Crystal record: VSnPtTe6 (Cm)

This crystal was built from TiSnPtS6 (Cm; itself made from SnS2 by substitution) by replacing S by Te, then replacing Ti by V.

How was it computed?
Structure relaxed by r2SCAN in the program VASP. Relaxed separately: PBEsol (VASP) and the machine-learned potential MACE-MPA-0.

Computing times, on virtual CPUs of a shared AMD EPYC server
Method | k-points | One run
r2SCAN (VASP) | 8×8×4 | 8.4 min on 16 CPUs
PBEsol (VASP) | 8×8×4 | 4.6 min on 12 CPUs
HSE06 (VASP) | 4×4×2 | 23 min on 16 CPUs
MACE-MPA-0 | n/a | under 1 s on 1 CPU
One run is the wall time to compute the 9-atom cell from scratch, at fixed geometry with those k-points, plus any analysis of its bands, orbitals and charges, which differs between methods.

r2SCAN tends to overstate a metal's moments. The density of states is a broadened average over interpolated bands, and can be 20% or more from the value at the Fermi level itself. The spins were started parallel, and another order may lie lower.

Where are the atoms?
The crystal is monoclinic (Cm). Its primitive cell in extended XYZ format, in Å:
9
Lattice="0 0 -3.9796 1.4717 -6.8518 1.9898 -9.4255 -0.3973 0" pbc="T T T"
Te -0.881 -2.842 0
Te -7.257 -4.418 -1.99
Te -3.442 -5.017 -1.99
Te -0.632 -6.644 0
Te -7.199 -0.675 -1.99
Te -4.463 -2.168 0
V -5.361 -4.795 0
Sn -9.366 -0.407 0
Pt -2.641 -2.428 -1.99

What does the calculation predict?
Property | r2SCAN | PBEsol | MACE-MPA-0
Formation energy (eV/atom) | −0.327 | −0.247 | −0.286
Spin moment per atom (μB) | 0.21 | 0.15 | n/a
Volume per atom (Å³) | 28.81 | 26.58 | 28.33
Bulk modulus (GPa) | n/a | n/a | 37
Density of states at E_F (states/eV per atom) | 0.40 | 0.66 | n/a

It has no band gap in r2SCAN, and the states at the Fermi level are mainly Te p and V d.

What is known of its stability?
At 0 K, MACE-MPA-0 finds no imaginary vibration in a supercell of 72 atoms.